Relaxed structures: Sr2TcO4

The outermost plane of Sr on both faces of a (001) film of Sr2TcO4 was replaced by Ca, Ba or Pb. The film has 14 atoms in its cell. They relaxed, at the in-plane lattice that an earlier step gave it.

A (001) film of Sr2TcO4, about 13 Å thick, relaxed in PBEsol (VASP):
14
Lattice="3.8335 0 0 0 3.8335 0 0 0 23.5933" pbc="T T F"
O 1.917 1.917 6.497
Sr 0 0 6.691
O 1.917 0 8.567
O 0 1.917 8.567
Tc 1.917 1.917 8.567
Sr 0 0 10.504
O 1.917 1.917 10.675
O 0 0 12.918
Sr 1.917 1.917 13.09
Tc 0 0 15.027
O 1.917 0 15.026
O 0 1.917 15.026
Sr 1.917 1.917 16.902
O 0 0 17.097

A (001) film of Sr2TcO4, about 13 Å thick, with Ca for the outermost Sr, relaxed in PBEsol (VASP):
14
Lattice="3.8335 0 0 0 3.8335 0 0 0 23.5802" pbc="T T F"
O 1.917 1.917 6.521
Ca 0 0 6.824
O 1.917 0 8.538
O 0 1.917 8.538
Tc 1.917 1.917 8.544
Sr 0 0 10.501
O 1.917 1.917 10.668
O 0 0 12.912
Sr 1.917 1.917 13.079
Tc 0 0 15.036
O 1.917 0 15.042
O 0 1.917 15.042
Ca 1.917 1.917 16.756
O 0 0 17.059

A (001) film of Sr2TcO4, about 13 Å thick, with Ba for the outermost Sr, relaxed in PBEsol (VASP):
14
Lattice="3.8335 0 0 0 3.8335 0 0 0 23.5802" pbc="T T F"
Ba 0 0 6.546
O 1.917 1.917 6.48
O 1.917 0 8.581
O 0 1.917 8.581
Tc 1.917 1.917 8.571
Sr 0 0 10.494
O 1.917 1.917 10.668
O 0 0 12.912
Sr 1.917 1.917 13.086
Tc 0 0 15.009
O 1.917 0 14.999
O 0 1.917 14.999
Ba 1.917 1.917 17.034
O 0 0 17.1

A (001) film of Sr2TcO4, about 13 Å thick, with Pb for the outermost Sr, relaxed in PBEsol (VASP):
14
Lattice="3.8335 0 0 0 3.8335 0 0 0 23.5802" pbc="T T F"
Pb 0 0 6.544
O 1.917 1.917 6.52
O 1.917 0 8.558
O 0 1.917 8.558
Tc 1.917 1.917 8.569
Sr 0 0 10.491
O 1.917 1.917 10.676
O 0 0 12.904
Sr 1.917 1.917 13.089
Tc 0 0 15.011
O 1.917 0 15.022
O 0 1.917 15.022
Pb 1.917 1.917 17.036
O 0 0 17.06
